Crystal record: Sc2ZrO (P63/mmc)

The starting structure is a calculated one from the Alexandria database (agm005740009).

How was it computed?
The geometry is from PBEsol (420 eV cutoff) under symmetry constraints. Values from the hybrid HSE06 follow a separate relaxation.

Computing times, on virtual CPUs of a shared AMD EPYC server
Method | k-points | One run
PBEsol | 14×14×3 | 28 s on 1 CPU
r2SCAN | 14×14×3 | 47 s on 1 CPU
HSE06 | 11×11×3 | 53 s on 6 CPUs
One run is the wall time to compute the 8-atom cell from scratch, at fixed geometry with those k-points, plus any analysis of its bands, orbitals and charges, which differs between methods.

The resistivity is only the part that phonons cause in a perfect, ordered crystal, by the Boltzmann equation with harmonic phonons and no thermal expansion. In tests, half of 74 compounds measured 1.1 to 2 times r2SCAN's value, or 1.2 to 2.1 times PBEsol's, in part from their defects. A quarter measured more, carbides often several times as much, and a few about a third less than was computed. Oxides are less sure: in IrO₂, both functionals give only about a quarter of a clean crystal's value. With a mean free path under about 3 nm a real metal's resistivity begins to saturate. That is left out, and may be why PBEsol puts titanium's and vanadium's about 25% high. The mean over directions is the inverse of the mean conductivity, and is near a polycrystal's value. HSE06 tends to make a metal's bands too wide and its moments too large, so a GGA is often nearer to measurement.

Where are the atoms?
The crystal is hexagonal (P63/mmc). Its primitive cell in fractional coordinates:
a, b, c = 3.146, 3.146, 15.683 Å; α, β, γ = 90°, 90°, 120°
O 0 0 0
O 0 0 0.5
Sc 0.3333 0.6667 0.5809
Sc 0.6667 0.3333 0.4191
Sc 0.6667 0.3333 0.0809
Sc 0.3333 0.6667 0.9191
Zr 0.3333 0.6667 0.25
Zr 0.6667 0.3333 0.75

What does the calculation predict?
Method | Formation energy (eV/atom) | Volume per atom (Å³) | Resistivity from phonons at 300 K (mean over directions), in μΩ cm | Bulk modulus (GPa)
PBEsol | −1.550 | 16.80 | 72.2 | 107
HSE06 | −1.511 | 17.39 | n/a | n/a

It has no band gap in PBEsol, and the states at the Fermi level are mainly Sc d and Zr d. It has none in HSE06 either.

What is known of its stability?
At 0 K, PBEsol finds no imaginary vibration in a supercell of 400 atoms, though the machine-learned potential SevenNet-0 finds it unstable against strain.